HfMoN2 (P3m1)

The starting structure is that of MoN (P6_3/mmc), with 1/2 of the Mo replaced by Hf in one ordered arrangement.

How was it computed?
We optimised the atoms and lattice with plane-wave PBEsol in VASP, keeping the symmetry. For comparison we relaxed it with the machine-learned potential MACE-MPA-0.

Computing times, on virtual CPUs of a shared server
Method | k-points | One run
PBEsol (VASP) | 13×13×2 | 3.6 min on 2 CPUs
MACE-MPA-0 | n/a | under 1 s on 1 CPU
One run is the wall time to compute the 12-atom cell from scratch, at fixed geometry with those k-points, plus any analysis of its bands, orbitals and charges, which differs between methods.

A machine-learned potential finds that this structure, once disturbed, distorts and gains at least 14 meV per atom. The density of states is a broadened average over interpolated bands, and can be 20% or more from the value at the Fermi level itself.

Where are the atoms?
The crystal is trigonal (P3m1). Its primitive cell in extended XYZ format, in Å:
12
Lattice="1.469 -2.5444 0 1.469 2.5444 0 0 0 17.1674" pbc="T T T"
N 1.469 -0.848 1.528
N 1.469 0.848 4.297
N 1.469 -0.848 7.077
N 1.469 0.848 10.028
N 1.469 -0.848 12.821
N 1.469 0.848 15.754
Mo 0 0 2.917
Mo 0 0 5.679
Mo 0 0 11.425
Hf 0 0 0.057
Hf 0 0 8.552
Hf 0 0 14.288

What is known of its stability?
At 0 K, MACE-MPA-0 finds it unstable, with imaginary vibration in a supercell of 48 atoms (down to 147i cm⁻¹).

What does the calculation predict?
Property | PBEsol | MACE-MPA-0
Formation energy (eV/atom) | −1.056 | −0.833
Volume per atom (Å³) | 10.69 | 11.17
Bulk modulus (GPa) | n/a | 273
Density of states within 0.4 eV of E_F (states/eV per atom) | 0.36 | n/a

It has no band gap in PBEsol, and the states at the Fermi level are mainly Mo d and Hf d.